Relaxed structures: PdNiSi2

Films of PdNiSi2 with (010) faces were cut to different thicknesses. Each has the bulk's composition, and bare surfaces. Indices refer to the conventional cell of the ordered crystal (Pmn21). The in-plane lattice was held at the bulk's, and all atoms relaxed.

The (010) surface of PdNiSi2 (Pmn21), 21.5 Å film, relaxed in PBEsol:
32
Lattice="5.8255 0 0 0 3.3907 0 0 0 33.5731" pbc="T T F"
Si 0.613 1.695 6.648
Pd 4.037 1.695 7.273
Ni 1.781 0 7.563
Si 5.313 0 8.303
Si 2.534 1.695 9.088
Pd 1.047 0 10.135
Ni 4.704 1.695 10.082
Si 3.382 0 10.96
Si 0.477 1.695 11.849
Pd 3.975 1.695 12.714
Ni 1.78 0 12.797
Si 5.379 0 13.72
Si 2.454 1.695 14.473
Ni 4.689 1.695 15.415
Pd 1.057 0 15.504
Si 3.382 0 16.347
Si 0.469 1.695 17.226
Pd 3.97 1.695 18.069
Ni 1.777 0 18.158
Si 5.367 0 19.1
Si 2.466 1.695 19.853
Ni 4.692 1.695 20.776
Pd 1.062 0 20.859
Si 3.39 0 21.724
Si 0.469 1.695 22.613
Pd 3.959 1.695 23.438
Ni 1.791 0 23.491
Si 5.447 0 24.485
Si 2.4 1.695 25.27
Ni 4.693 1.695 26.01
Pd 1.125 0 26.3
Si 3.526 0 26.925
